Relaxed structures from a DFT study of interstitial P in Ga2O3 (C2/m)

They can include metastable forms and reference structures, such as a clean host or a free molecule. Learned potentials proposed many of the starting structures, and made any amorphous part.

A periodic cell (Ga32O48P, charge +3), relaxed in DD-RSH-CAM:
81
Lattice="7.5168 1.5199 -5.6385 -6.1282 7.5993 -0.0024 4.7396 7.5993 5.6432" pbc="T T T"
O 3.473 6.126 -5.293
Ga 5.379 5.923 -4.778
Ga 5.28 3.003 -4.601
Ga 1.95 9.052 -4.613
O 0.919 7.547 -4.492
O 7.204 2.989 -4.283
Ga 1.966 6.089 -4.237
Ga 8.179 4.491 -3.912
O 5.013 4.573 -3.465
O 4.959 1.517 -3.438
O 4.732 7.903 -3.085
P 3.184 8.091 -2.97
O 2.667 6.674 -2.517
O 2.507 3.07 -2.177
O 8.632 7.606 -2.186
O 2.512 12.128 -2.165
O 2.749 9.01 -1.824
Ga 5.421 4.561 -1.675
Ga -0.648 9.15 -1.705
Ga -0.666 6.083 -1.646
Ga 5.417 10.673 -1.63
O 0.345 4.579 -1.352
O 6.42 6.073 -1.373
O 0.309 7.616 -1.353
O 0.331 10.656 -1.387
Ga 5.53 7.626 -1.334
O 6.429 9.174 -1.293
O 6.391 12.201 -1.328
Ga 2.266 1.478 -1.194
Ga 8.345 6.081 -1.055
Ga 8.337 9.14 -1.032
Ga 2.182 10.746 -0.885
Ga 2.147 4.381 -0.818
Ga 2.041 7.638 -0.602
O 4.033 4.605 -0.406
O -1.992 9.176 -0.412
O 10.187 9.159 -0.38
O 4.046 13.645 -0.376
O -1.982 6.066 -0.275
O 4.077 10.652 -0.313
O 4.072 7.56 -0.214
O -3.981 7.653 0.099
O 8.144 7.605 0.337
O 1.979 6.03 0.37
O 8.167 10.684 0.392
O 2.032 12.18 0.415
O 2.037 3.006 0.465
O 1.984 9.171 0.505
Ga -2.125 7.741 0.887
Ga 3.962 6.08 1.098
Ga 3.945 9.152 1.128
Ga -2.206 10.661 1.1
Ga 3.917 12.167 1.078
Ga 3.801 15.173 1.061
O -0.32 4.521 1.407
O 5.845 6.085 1.366
O -0.305 7.579 1.385
O 5.848 9.127 1.409
O -0.32 10.667 1.37
O 5.827 12.151 1.435
Ga 6.821 7.601 1.629
Ga 0.641 6.041 1.716
Ga 0.603 9.145 1.746
Ga 6.835 10.648 1.674
Ga 0.678 12.168 1.676
O 3.605 4.589 2.217
O 3.546 7.604 2.212
O -2.491 9.113 2.198
O 3.63 10.657 2.236
O 3.595 13.665 2.245
O 1.264 15.173 3.331
O 1.139 12.15 3.437
O 1.088 9.132 3.472
Ga 3.988 7.615 3.952
Ga 4.111 10.629 3.979
Ga -2.105 12.202 3.999
O 5.055 9.088 4.281
O -1.086 13.726 4.27
Ga 0.869 13.691 4.481
Ga 0.788 10.636 4.579
O 2.719 10.619 5.216

A periodic cell (Ga32O48P, charge +2, net moment 1 μB), relaxed in DD-RSH-CAM:
81
Lattice="7.5168 1.5199 -5.6385 -6.1282 7.5993 -0.0024 4.7396 7.5993 5.6432" pbc="T T T"
O 3.458 6.149 -5.186
Ga 5.36 5.91 -4.764
Ga 1.782 9.029 -4.756
Ga 5.246 3 -4.569
O 7.16 3.015 -4.339
O 0.955 7.496 -4.302
Ga 8.207 4.492 -3.942
Ga 2.06 6.045 -3.931
O 4.991 4.556 -3.452
O 4.966 1.485 -3.439
O 4.668 8.039 -3.036
P 3.156 8.415 -2.745
O 2.957 9.886 -2.491
O 2.497 2.99 -2.222
O 8.623 7.646 -2.174
O 2.472 12.287 -2.179
O 2.462 5.914 -2.14
Ga 5.42 4.566 -1.666
Ga -0.639 9.122 -1.698
Ga 5.434 10.7 -1.664
Ga -0.691 6.04 -1.628
Ga 5.446 13.737 -1.572
O 6.399 6.094 -1.371
O 0.294 7.572 -1.371
Ga 5.546 7.653 -1.36
O 0.328 10.652 -1.432
O 0.253 4.511 -1.3
O 6.445 9.201 -1.292
O 6.415 12.21 -1.317
Ga 2.254 1.493 -1.121
Ga 2.177 4.435 -1.003
Ga 8.334 6.141 -1.033
Ga 8.346 9.168 -1.045
Ga 2.187 10.804 -0.965
Ga 2.113 7.377 -0.851
O -1.998 9.128 -0.432
O 10.209 9.138 -0.365
O 4.094 4.537 -0.343
O 4.106 10.67 -0.332
O 4.057 13.686 -0.339
O -2.009 6.069 -0.25
O 4.098 7.563 -0.247
O -4.025 7.634 0.25
O 2.028 9.097 0.273
O 2.053 3.021 0.41
O 2.026 6.002 0.45
O 8.135 7.595 0.374
O 8.161 10.653 0.37
O 2.047 12.178 0.406
Ga -2.107 7.752 0.928
Ga 3.908 9.127 1.041
Ga 3.944 6.059 1.101
Ga -2.155 10.714 1.066
Ga 3.939 12.144 1.07
Ga 3.814 15.121 1.096
O -0.231 10.659 1.322
O -0.349 4.525 1.422
O 5.842 6.081 1.4
O -0.275 7.565 1.367
O 5.819 9.093 1.39
O 5.827 12.141 1.388
Ga 0.696 9.117 1.626
Ga 6.793 10.619 1.64
Ga 0.658 6.026 1.711
Ga 6.814 7.593 1.684
Ga 0.704 12.172 1.689
O 3.53 7.604 2.183
O -2.322 9.19 2.157
O 3.592 10.608 2.209
O 3.669 4.595 2.276
O 3.554 13.619 2.263
O 1.119 9.131 3.405
O 1.196 15.159 3.417
O 1.099 12.173 3.478
Ga 3.955 7.623 3.908
Ga 4.063 10.591 3.966
O 5.031 9.063 4.304
O -1.115 13.785 4.415
Ga 0.784 10.619 4.557
Ga 0.86 13.677 4.589
O 2.664 10.614 5.207

A periodic cell (Ga32O48P, charge +1), relaxed in DD-RSH-CAM:
81
Lattice="7.5168 1.5199 -5.6385 -6.1282 7.5993 -0.0024 4.7396 7.5993 5.6432" pbc="T T T"
O 3.452 6.113 -5.207
Ga 5.345 5.905 -4.764
Ga 5.283 2.989 -4.605
Ga 1.918 8.989 -4.489
O 0.949 7.448 -4.431
O 7.207 2.998 -4.329
Ga 2.046 6.041 -3.956
Ga 8.212 4.502 -3.945
O 4.992 1.488 -3.457
O 5.017 4.539 -3.458
O 4.587 7.976 -3.042
P 3.111 8.508 -2.652
O 3.255 9.991 -2.266
O 2.512 2.994 -2.222
O 2.477 5.91 -2.185
O 8.592 7.65 -2.197
O 2.45 12.293 -2.177
Ga 5.441 4.547 -1.673
Ga -0.637 9.114 -1.709
Ga 5.323 10.67 -1.68
Ga -0.696 6.043 -1.632
Ga 5.418 13.713 -1.608
O 6.388 6.091 -1.374
O 0.282 7.565 -1.38
Ga 5.501 7.64 -1.39
O 0.356 10.633 -1.441
O 0.251 4.516 -1.303
O 6.393 9.196 -1.308
O 6.364 12.174 -1.34
Ga 2.237 1.49 -1.13
Ga 8.307 9.166 -1.058
Ga 2.183 4.456 -1.026
Ga 8.315 6.148 -1.042
Ga 2.151 7.429 -0.896
Ga 2.21 10.807 -0.907
O 4.103 4.537 -0.368
O -1.995 9.139 -0.449
O 10.177 9.137 -0.381
O 4.03 13.688 -0.372
O -2.022 6.053 -0.253
O 4.141 7.559 -0.181
O 4.138 10.722 -0.195
O -4.02 7.635 0.181
O 2.032 9.125 0.324
O 2.049 3.027 0.391
O 2.03 6.027 0.409
O 8.126 7.613 0.357
O 8.151 10.652 0.371
O 2.035 12.208 0.413
Ga -2.131 7.733 0.909
Ga -2.147 10.711 1.02
Ga 3.948 6.079 1.115
Ga 3.903 9.134 1.098
Ga 3.936 12.152 1.103
Ga 3.825 15.135 1.052
O -0.284 7.56 1.343
O -0.226 10.674 1.301
O -0.349 4.529 1.408
O 5.848 6.071 1.406
O 5.816 9.101 1.414
O 5.822 12.135 1.407
Ga 0.668 9.12 1.634
Ga 6.794 10.622 1.647
Ga 0.665 6.035 1.679
Ga 6.806 7.595 1.666
Ga 0.71 12.171 1.704
O -2.262 9.191 2.107
O 3.638 4.581 2.237
O 3.525 7.602 2.23
O 3.55 10.622 2.257
O 3.55 13.638 2.255
O 1.077 9.135 3.413
O 1.214 15.16 3.385
O 1.112 12.15 3.487
Ga 3.988 7.604 3.961
Ga 4.056 10.591 3.989
O 5.034 9.075 4.281
O -1.101 13.723 4.301
Ga 0.738 10.611 4.58
Ga 0.832 13.685 4.556
O 2.662 10.583 5.23

A periodic cell (Ga32O48P, net moment 1 μB), relaxed in DD-RSH-CAM:
81
Lattice="7.5168 1.5199 -5.6385 -6.1282 7.5993 -0.0024 4.7396 7.5993 5.6432" pbc="T T T"
O 3.41 6.095 -5.257
Ga 5.252 3.052 -4.593
Ga 5.336 6.04 -4.645
Ga 1.918 9.1 -4.48
O 7.15 3.079 -4.4
O 1.021 7.529 -4.398
Ga 8.219 4.516 -3.966
Ga 2.089 6.097 -3.943
O 5.018 1.508 -3.456
O 5.186 7.519 -3.53
O 4.961 4.557 -3.437
P 2.652 9.146 -2.354
O 2.508 3.028 -2.214
O 8.623 7.61 -2.191
O 4.154 9.125 -2.161
O 2.458 12.172 -2.172
O 2.474 6.066 -2.147
Ga 5.391 4.598 -1.669
Ga -0.697 6.057 -1.682
Ga 5.375 7.655 -1.671
Ga -0.707 9.12 -1.681
Ga 5.381 10.598 -1.663
Ga 5.418 13.679 -1.634
O 0.278 4.54 -1.359
O 0.269 7.591 -1.376
O 0.234 10.665 -1.372
O 6.365 6.112 -1.347
O 6.453 9.123 -1.309
O 6.366 12.144 -1.336
Ga 2.233 1.502 -1.106
Ga 2.172 4.503 -1.025
Ga 8.285 6.121 -1.047
Ga 8.307 9.131 -1.029
Ga 2.088 7.445 -0.777
Ga 2.069 10.79 -0.801
O 4.055 4.55 -0.365
O -2.039 6.063 -0.421
O -2.04 9.112 -0.419
O 10.192 9.122 -0.376
O 4.036 13.681 -0.384
O 4.052 7.508 -0.263
O 4.067 10.737 -0.252
O -4.041 7.589 0.213
O 2.041 3.002 0.37
O 1.99 6.008 0.44
O 8.15 7.607 0.369
O 8.147 10.646 0.399
O 1.998 12.227 0.423
O 2.008 9.126 0.474
Ga -2.164 7.597 1.032
Ga -2.167 10.673 0.998
Ga 3.868 15.173 1.023
Ga 3.93 6.076 1.083
Ga 3.9 9.138 1.083
Ga 3.958 12.165 1.072
O -0.271 4.494 1.34
O -0.256 7.593 1.325
O -0.249 10.675 1.32
O 5.822 6.094 1.396
O 5.802 9.133 1.381
O 5.848 12.184 1.412
Ga 6.787 7.618 1.625
Ga 0.607 6.036 1.708
Ga 0.633 9.133 1.732
Ga 6.785 10.648 1.661
Ga 0.657 12.192 1.708
O -2.327 9.2 2.114
O 3.631 4.566 2.216
O 3.555 7.604 2.214
O 3.594 13.669 2.199
O 3.595 10.651 2.252
O 1.152 15.195 3.369
O 1.095 9.142 3.482
O 1.091 12.148 3.462
Ga 4 7.594 3.953
Ga 4.033 10.617 4.018
O 5.024 9.087 4.274
O -1.112 13.698 4.271
Ga 0.837 13.683 4.546
Ga 0.749 10.649 4.634
O 2.653 10.647 5.267

A periodic cell (Ga32O48P, charge -1), relaxed in DD-RSH-CAM:
81
Lattice="7.5168 1.5199 -5.6385 -6.1282 7.5993 -0.0024 4.7396 7.5993 5.6432" pbc="T T T"
O 3.402 6.087 -5.269
Ga 5.334 6.045 -4.652
Ga 5.26 3.051 -4.588
O 7.158 3.083 -4.4
O 1.036 7.54 -4.39
Ga 1.962 9.112 -4.336
Ga 8.211 4.533 -3.971
Ga 2.086 6.09 -3.949
O 5.022 1.506 -3.455
O 5.167 7.514 -3.539
O 4.972 4.563 -3.444
O 2.498 3.003 -2.219
O 2.489 5.965 -2.174
O 8.634 7.631 -2.205
P 2.68 9.12 -2.244
O 2.464 12.266 -2.197
O 4.228 9.129 -2.09
Ga 5.378 4.613 -1.668
Ga -0.725 6.043 -1.686
Ga 5.372 7.681 -1.666
Ga -0.71 9.117 -1.674
Ga 5.378 10.583 -1.666
Ga 5.409 13.67 -1.646
O 0.26 4.531 -1.364
O 6.357 6.127 -1.356
O 0.224 7.568 -1.372
O 0.204 10.678 -1.374
O 6.365 12.142 -1.352
O 6.493 9.131 -1.3
Ga 2.221 1.489 -1.099
Ga 8.278 6.152 -1.052
Ga 2.16 4.479 -1.028
Ga 8.326 9.144 -1.037
Ga 2.109 7.413 -0.883
Ga 2.089 10.824 -0.899
O 4.051 4.539 -0.364
O -2.062 6.053 -0.425
O -2.054 9.107 -0.422
O 10.191 9.126 -0.372
O 4.041 13.703 -0.385
O 4.096 7.483 -0.228
O 4.103 10.762 -0.231
O -4.06 7.588 0.232
O 2.03 3.004 0.36
O 1.985 6.016 0.413
O 8.153 7.607 0.375
O 8.151 10.654 0.408
O 1.997 12.228 0.393
O 2.021 9.13 0.51
Ga -2.182 7.603 1.049
Ga -2.165 10.678 0.991
Ga 3.883 15.174 1.022
Ga 3.925 6.085 1.083
Ga 3.874 9.13 1.075
Ga 3.949 12.157 1.062
O -0.273 4.515 1.319
O -0.276 7.604 1.341
O -0.257 10.671 1.331
O 5.83 6.078 1.402
O 5.793 9.127 1.385
O 5.842 12.181 1.402
Ga 6.777 7.612 1.622
Ga 0.617 6.056 1.688
Ga 0.652 9.134 1.724
Ga 6.773 10.643 1.655
Ga 0.675 12.177 1.692
O -2.349 9.215 2.101
O 3.618 4.57 2.208
O 3.564 7.594 2.24
O 3.587 13.662 2.187
O 3.589 10.653 2.257
O 1.137 15.185 3.372
O 1.107 9.154 3.482
O 1.097 12.146 3.455
Ga 4.015 7.585 3.976
Ga 4.023 10.607 4.014
O 5.022 9.088 4.273
O -1.113 13.678 4.265
Ga 0.745 10.649 4.629
Ga 0.818 13.677 4.554
O 2.651 10.645 5.268

A periodic cell (Ga32O48P, charge -3), relaxed in DD-RSH-CAM:
81
Lattice="7.5168 1.5199 -5.6385 -6.1282 7.5993 -0.0024 4.7396 7.5993 5.6432" pbc="T T T"
O 3.438 5.994 -5.239
Ga 5.376 6.038 -4.593
Ga 5.163 2.946 -4.511
O 1.037 7.551 -4.252
Ga 2.084 6.093 -3.982
Ga 2.031 9.124 -3.971
O 6.582 2.446 -3.456
O 4.474 1.331 -3.405
O 5 4.553 -3.41
O 5.194 7.519 -3.386
O 2.538 3.12 -2.257
O 2.548 6.111 -2.224
O 8.638 7.591 -2.241
O 2.596 9.123 -2.165
O 2.508 12.154 -2.233
Ga -0.506 9.223 -1.938
Ga 5.553 4.558 -1.664
Ga -0.645 6.132 -1.695
Ga 5.42 10.65 -1.673
Ga 5.468 7.58 -1.602
O 0.321 4.599 -1.433
O 6.479 6.085 -1.367
O 0.337 7.663 -1.437
O 6.42 9.137 -1.407
O 6.429 12.143 -1.336
Ga 2.464 1.562 -1.193
Ga 8.347 6.074 -1.071
Ga 8.304 9.092 -1.085
O 0.326 10.673 -1.092
Ga 2.238 4.631 -1.031
Ga 2.273 7.63 -1.017
Ga 2.253 10.642 -1.027
O 4.213 4.672 -0.414
O -1.947 6.021 -0.391
O 4.129 7.555 -0.359
O -1.951 9.184 -0.436
O 4.093 10.755 -0.411
O 4.097 13.698 -0.404
O 10.114 9.075 -0.346
P 0.542 1.575 -0.001
O 2.026 6.153 0.291
O 8.134 7.559 0.292
O 2.042 12.232 0.339
O 8.134 10.647 0.359
O 2.308 3.542 0.522
O 2.143 9.126 0.455
O -3.921 7.129 0.624
Ga 3.994 6.048 1
Ga -2.079 10.666 1.017
Ga 3.919 12.203 0.995
Ga -2.16 7.53 1.089
Ga 3.869 15.202 1.053
O 5.878 9.121 1.222
O -0.245 7.611 1.334
O -0.232 4.55 1.365
O 5.909 6.12 1.385
O -0.214 10.663 1.449
O 5.825 12.178 1.364
Ga 3.897 9.097 1.454
Ga 0.872 3.074 1.593
Ga 0.728 6.081 1.614
Ga 0.727 9.126 1.649
Ga 6.779 10.654 1.627
Ga 6.885 7.637 1.665
Ga 0.756 12.2 1.684
O 3.817 4.566 2.232
O 3.427 7.347 2.203
O -2.441 9.121 2.165
O 3.42 10.869 2.188
O 3.58 13.7 2.188
O 4.54 9.115 3.279
O 1.129 9.109 3.439
O 1.081 12.189 3.483
O 1.08 15.159 3.465
Ga 3.982 7.572 4.022
Ga 4.012 10.687 4.016
Ga -2.016 12.17 4.003
O -1.098 13.697 4.34
Ga 0.812 10.644 4.61
Ga 0.818 13.671 4.699
O 2.636 10.662 5.278

A periodic cell (Ga32O48P, charge -2, net moment 1 μB), relaxed in DD-RSH-CAM:
81
Lattice="7.5168 1.5199 -5.6385 -6.1282 7.5993 -0.0024 4.7396 7.5993 5.6432" pbc="T T T"
O 3.414 6.012 -5.234
Ga 5.323 6.052 -4.568
Ga 5.233 3.022 -4.493
O 1.05 7.604 -4.231
Ga 2.073 6.109 -3.951
Ga 2.051 9.149 -3.999
O 6.937 2.971 -3.718
O 4.837 1.471 -3.358
O 4.925 4.584 -3.39
O 5.145 7.528 -3.367
O 2.614 3.134 -2.289
O 2.533 12.145 -2.254
O 2.518 6.09 -2.187
O 8.638 7.584 -2.225
O 2.54 9.109 -2.181
Ga 5.492 4.559 -1.656
Ga -0.665 6.121 -1.685
Ga -0.567 9.15 -1.673
Ga 5.421 10.623 -1.651
Ga 5.468 7.573 -1.591
O 0.296 4.591 -1.435
O 6.464 6.069 -1.354
O 0.338 7.615 -1.368
O 6.426 9.119 -1.373
Ga 2.568 1.528 -1.332
O 6.419 12.123 -1.328
O 0.316 10.658 -1.197
Ga 8.35 6.051 -1.099
Ga 8.323 9.094 -1.058
Ga 2.247 10.651 -1.069
Ga 2.215 4.585 -0.987
Ga 2.264 7.611 -1.005
O 4.169 4.627 -0.377
O -1.979 6.022 -0.385
O -1.952 9.127 -0.394
O 4.085 10.693 -0.385
O 4.097 13.693 -0.391
P 0.632 1.498 -0.328
O 4.12 7.571 -0.345
O 10.142 9.09 -0.325
O 2.036 6.128 0.344
O 8.162 7.595 0.337
O 2.029 12.221 0.323
O 2.097 9.107 0.432
O 8.154 10.633 0.384
O 2.217 3.458 0.568
O -3.937 7.183 0.613
Ga 3.962 6.053 1.026
Ga 3.908 12.216 0.98
Ga -2.169 7.527 1.121
Ga -2.16 10.682 1.097
Ga 3.895 15.218 1.06
Ga 3.891 9.12 1.328
O 5.857 9.127 1.27
O -0.293 4.516 1.356
O 5.881 6.074 1.366
O -0.258 7.574 1.361
O -0.248 10.634 1.416
O 5.812 12.192 1.367
Ga 0.667 2.944 1.561
Ga 0.705 6.023 1.632
Ga 6.827 7.593 1.613
Ga 6.778 10.676 1.62
Ga 0.709 9.1 1.669
Ga 0.741 12.16 1.678
O 3.391 10.839 2.137
O 3.52 7.437 2.211
O -2.457 9.106 2.194
O 3.601 13.711 2.19
O 3.776 4.587 2.257
O 4.578 9.21 3.401
O 1.226 15.112 3.363
O 1.124 9.105 3.453
O 1.106 12.154 3.476
Ga 3.891 10.784 3.946
Ga 4.015 7.565 4.041
Ga -2.02 12.153 4.019
O -1.066 13.664 4.304
Ga 0.794 10.628 4.633
Ga 0.828 13.666 4.679
O 2.635 10.654 5.302

A periodic cell (Ga32O48P, charge +3), relaxed in r2SCAN:
81
Lattice="7.5168 1.5199 -5.6385 -6.1282 7.5993 -0.0024 4.7396 7.5993 5.6432" pbc="T T T"
O 3.465 6.133 -5.3
Ga 5.37 5.948 -4.743
Ga 5.272 3.019 -4.59
Ga 1.948 9.051 -4.591
O 0.907 7.549 -4.465
O 7.193 2.987 -4.246
Ga 1.96 6.076 -4.225
Ga 8.201 4.491 -3.913
O 4.892 1.527 -3.436
O 4.944 4.586 -3.45
O 4.768 7.866 -3.117
P 3.205 8.055 -2.991
O 2.691 6.625 -2.494
O 2.571 3.09 -2.193
O 8.701 7.607 -2.185
O 2.59 12.122 -2.174
O 2.769 9.012 -1.857
Ga 5.409 4.561 -1.669
Ga -0.688 6.083 -1.654
Ga -0.659 9.154 -1.711
Ga 5.407 10.683 -1.634
O 0.349 4.585 -1.37
O 6.443 6.065 -1.393
O 0.314 7.615 -1.385
O 0.343 10.658 -1.407
Ga 5.55 7.624 -1.327
O 6.446 9.184 -1.314
O 6.41 12.204 -1.333
Ga 2.279 1.496 -1.195
Ga 8.361 6.075 -1.059
Ga 8.353 9.145 -1.038
Ga 2.157 4.407 -0.85
Ga 2.193 10.73 -0.909
Ga 2.038 7.631 -0.616
O 4.041 4.613 -0.386
O -1.984 9.186 -0.396
O 10.202 9.156 -0.354
O 4.06 13.648 -0.352
O -1.977 6.067 -0.259
O 4.088 10.65 -0.299
O 4.068 7.56 -0.218
O -3.985 7.656 0.103
O 8.119 7.605 0.314
O 2.027 2.997 0.43
O 1.975 6.019 0.362
O 8.159 10.685 0.37
O 2.02 12.185 0.391
O 1.976 9.185 0.479
Ga -2.133 7.727 0.901
Ga 3.942 6.075 1.11
Ga 3.924 9.154 1.131
Ga -2.227 10.658 1.098
Ga 3.899 12.167 1.081
Ga 3.78 15.182 1.063
O -0.324 4.518 1.427
O 5.828 6.082 1.378
O -0.303 7.579 1.39
O 5.828 9.126 1.422
O -0.338 10.671 1.377
O 5.802 12.141 1.459
Ga 6.818 7.6 1.638
Ga 0.654 6.039 1.726
Ga 0.61 9.151 1.75
Ga 6.843 10.644 1.669
Ga 0.688 12.166 1.678
O 3.54 4.582 2.226
O 3.484 7.604 2.214
O -2.554 9.103 2.205
O 3.56 10.66 2.244
O 3.532 13.669 2.242
O 1.321 15.18 3.334
O 1.202 12.149 3.435
O 1.161 9.135 3.465
Ga 3.987 7.618 3.953
Ga 4.099 10.632 3.979
Ga -2.108 12.204 4
O -1.071 13.727 4.25
O 5.071 9.094 4.275
Ga 0.875 13.692 4.481
Ga 0.808 10.639 4.581
O 2.731 10.615 5.248

A periodic cell (Ga32O48P, charge +1), relaxed in r2SCAN:
81
Lattice="7.5168 1.5199 -5.6385 -6.1282 7.5993 -0.0024 4.7396 7.5993 5.6432" pbc="T T T"
O 3.436 6.121 -5.225
Ga 5.331 5.932 -4.727
Ga 5.27 3.004 -4.605
Ga 1.911 8.994 -4.481
O 0.935 7.447 -4.417
O 7.194 3.002 -4.308
Ga 2.053 6.038 -3.954
Ga 8.225 4.502 -3.943
O 4.932 1.498 -3.46
O 4.955 4.545 -3.448
O 4.602 7.91 -3.07
P 3.12 8.465 -2.654
O 3.287 9.96 -2.252
O 2.57 3.006 -2.232
O 2.54 5.904 -2.196
O 8.658 7.647 -2.196
O 2.52 12.277 -2.18
Ga 5.427 4.538 -1.672
Ga -0.647 9.114 -1.722
Ga 5.299 10.667 -1.677
Ga -0.715 6.043 -1.637
Ga 5.407 13.71 -1.608
O 0.371 10.628 -1.468
O 6.412 6.072 -1.394
O 0.285 7.564 -1.395
Ga 5.52 7.625 -1.387
O 0.262 4.523 -1.309
O 6.403 9.196 -1.336
O 6.368 12.171 -1.347
Ga 2.249 1.501 -1.136
Ga 8.316 9.172 -1.07
Ga 2.191 4.461 -1.028
Ga 8.327 6.141 -1.048
Ga 2.154 7.428 -0.909
Ga 2.209 10.797 -0.903
O 4.106 4.544 -0.351
O 10.187 9.135 -0.363
O -1.986 9.152 -0.446
O 4.035 13.686 -0.352
O -2.012 6.057 -0.238
O 4.143 7.566 -0.181
O 4.142 10.725 -0.174
O -4.014 7.641 0.186
O 8.099 7.622 0.333
O 2.02 9.126 0.3
O 2.045 3.016 0.378
O 2.025 6.01 0.397
O 8.137 10.656 0.351
O 2.021 12.224 0.402
Ga -2.124 7.725 0.905
Ga -2.15 10.708 1.024
Ga 3.927 6.079 1.12
Ga 3.887 9.14 1.096
Ga 3.917 12.164 1.113
Ga 3.803 15.145 1.053
O -0.228 10.681 1.296
O -0.355 4.523 1.432
O 5.826 6.074 1.421
O -0.28 7.552 1.351
O 5.797 9.107 1.435
O 5.802 12.138 1.429
Ga 0.675 9.12 1.638
Ga 6.8 10.627 1.646
Ga 0.68 6.026 1.685
Ga 6.804 7.599 1.673
Ga 0.718 12.179 1.717
O -2.266 9.182 2.107
O 3.576 4.574 2.241
O 3.463 7.609 2.228
O 3.48 10.631 2.26
O 3.486 13.648 2.257
O 1.135 9.143 3.408
O 1.269 15.162 3.388
O 1.171 12.153 3.491
Ga 3.986 7.606 3.959
Ga 4.043 10.597 3.986
O 5.05 9.085 4.267
O -1.088 13.719 4.275
Ga 0.744 10.619 4.579
Ga 0.838 13.685 4.565
O 2.67 10.592 5.253
